Relaxed structures: SiGe

A uniaxial stress strained SiGe along [010]. Positive strain is tensile. Indices refer to the conventional cell of the ordered crystal (Cm). On the cubic axes of the simpler crystal in which Si and Ge aren't told apart, [010] is of the type <110>. The atoms and the rest of the lattice relaxed, so that the only stress is the imposed one.

SiGe (Cm), -2.4% uniaxial strain along [010], relaxed in PBEsol (GPAW):
{"group": "Cm", "cell": {"a": 20.442, "b": 3.838, "c": 5.603, "beta": 105.84}, "sites": [["Ge", "2a", 0.098, 0.5, 0.101], ["Ge", "2a", 0.1997, 0, 0.692], ["Ge", "2a", 0.2012, 0.5, 0.9566], ["Ge", "2a", 0.3029, 0, 0.5481], ["Ge", "2a", 0.4983, 0.5, 0.5007], ["Si", "2a", 0.0983, 0, 0.3537], ["Si", "2a", 0.3028, 0.5, 0.2948], ["Si", "2a", 0.3997, 0.5, 0.1454], ["Si", "2a", 0.4011, 0, 0.9034], ["Si", "2a", 0.498, 0, 0.7544]]}

SiGe (Cm), -1.2% uniaxial strain along [010], relaxed in PBEsol (GPAW):
{"group": "Cm", "cell": {"a": 20.424, "b": 3.885, "c": 5.579, "beta": 105.79}, "sites": [["Ge", "2a", 0.0017, 0, 0.4984], ["Ge", "2a", 0.1971, 0.5, 0.4529], ["Ge", "2a", 0.2989, 0, 0.0443], ["Ge", "2a", 0.3003, 0.5, 0.3072], ["Ge", "2a", 0.402, 0, 0.898], ["Si", "2a", 0.002, 0.5, 0.2463], ["Si", "2a", 0.0989, 0.5, 0.0958], ["Si", "2a", 0.1003, 0, 0.8555], ["Si", "2a", 0.1972, 0, 0.7045], ["Si", "2a", 0.4017, 0.5, 0.6471]]}

SiGe (Cm), +1.2% uniaxial strain along [010], relaxed in PBEsol (GPAW):
{"group": "Cm", "cell": {"a": 20.39, "b": 3.98, "c": 5.529, "beta": 105.67}, "sites": [["Ge", "2a", 0.098, 0.5, 0.104], ["Ge", "2a", 0.1997, 0, 0.6945], ["Ge", "2a", 0.2011, 0.5, 0.9539], ["Ge", "2a", 0.3029, 0, 0.545], ["Ge", "2a", 0.4982, 0.5, 0.5035], ["Si", "2a", 0.0983, 0, 0.3514], ["Si", "2a", 0.3028, 0.5, 0.2968], ["Si", "2a", 0.3997, 0.5, 0.1428], ["Si", "2a", 0.401, 0, 0.9058], ["Si", "2a", 0.498, 0, 0.7523]]}

SiGe (Cm), +2.4% uniaxial strain along [010], relaxed in PBEsol (GPAW):
{"group": "Cm", "cell": {"a": 20.375, "b": 4.027, "c": 5.503, "beta": 105.61}, "sites": [["Ge", "2a", 0.0018, 0, 0.4956], ["Ge", "2a", 0.1971, 0.5, 0.456], ["Ge", "2a", 0.2989, 0, 0.047], ["Ge", "2a", 0.3003, 0.5, 0.3047], ["Ge", "2a", 0.402, 0, 0.8951], ["Si", "2a", 0.002, 0.5, 0.2484], ["Si", "2a", 0.099, 0.5, 0.0934], ["Si", "2a", 0.1002, 0, 0.8581], ["Si", "2a", 0.1971, 0, 0.7025], ["Si", "2a", 0.4017, 0.5, 0.6493]]}

SiGe (Cm), +2.4% uniaxial strain along [010], other dimensions held, relaxed in PBEsol (GPAW):
{"group": "Cm", "cell": {"a": 20.407, "b": 4.027, "c": 5.554, "beta": 105.73}, "sites": [["Ge", "2a", 0.0018, 0, 0.4957], ["Ge", "2a", 0.1971, 0.5, 0.4558], ["Ge", "2a", 0.2989, 0, 0.0469], ["Ge", "2a", 0.3003, 0.5, 0.3048], ["Ge", "2a", 0.402, 0, 0.8952], ["Si", "2a", 0.002, 0.5, 0.2483], ["Si", "2a", 0.099, 0.5, 0.0937], ["Si", "2a", 0.1002, 0, 0.8579], ["Si", "2a", 0.1971, 0, 0.7026], ["Si", "2a", 0.4017, 0.5, 0.6491]]}
